Relaxed structures: Pb3S2Se

In Pb3S2Se, one Pb atom in 18 (site 1 of 4) was replaced by Al or Sn. All runs used one cell of 36 atoms, in which the atoms and the lattice relaxed.

Al substituting for Pb (site 1 of 4) in Pb3S2Se (P-3m1), 1 in 18, relaxed in PBEsol (GPAW):
{"group": "P31m", "cell": {"a": 7.254, "c": 20.506}, "sites": [["Al", "1a", 0, 0, 0.3204], ["Pb", "1a", 0, 0, 0.8374], ["Pb", "2b", "1/3", "2/3", 0.3257], ["Pb", "2b", "1/3", "2/3", 0.8373], ["Pb", "3c", 0, 0.337, 0.0018], ["Pb", "3c", 0, 0.3374, 0.4954], ["Pb", "3c", 0, 0.6673, 0.6731], ["Pb", "3c", 0, 0.67, 0.1667], ["S", "1a", 0, 0, 0.0905], ["S", "2b", "1/3", "2/3", 0.0848], ["S", "3c", 0, 0.2837, 0.2563], ["S", "3c", 0, 0.3357, 0.7546], ["S", "3c", 0, 0.6665, 0.9206], ["Se", "1a", 0, 0, 0.5783], ["Se", "2b", "1/3", "2/3", 0.5844], ["Se", "3c", 0, 0.704, 0.4012]]}

Sn substituting for Pb (site 1 of 4) in Pb3S2Se (P-3m1), 1 in 18, relaxed in PBEsol (GPAW):
{"group": "P31m", "cell": {"a": 7.288, "c": 20.629}, "sites": [["Pb", "1a", 0, 0, 0.1637], ["Pb", "2b", "1/3", "2/3", 0.1636], ["Pb", "2b", "1/3", "2/3", 0.6759], ["Pb", "3c", 0, 0.3327, 0.3265], ["Pb", "3c", 0, 0.3342, 0.8375], ["Pb", "3c", 0, 0.6651, 0.5022], ["Pb", "3c", 0, 0.6667, 0.0005], ["S", "1a", 0, 0, 0.9159], ["S", "2b", "1/3", "2/3", 0.917], ["S", "3c", 0, 0.3336, 0.0799], ["S", "3c", 0, 0.6668, 0.243], ["S", "3c", 0, 0.6742, 0.7533], ["Se", "1a", 0, 0, 0.4127], ["Se", "2b", "1/3", "2/3", 0.4124], ["Se", "3c", 0, 0.3295, 0.5881], ["Sn", "1a", 0, 0, 0.6771]]}
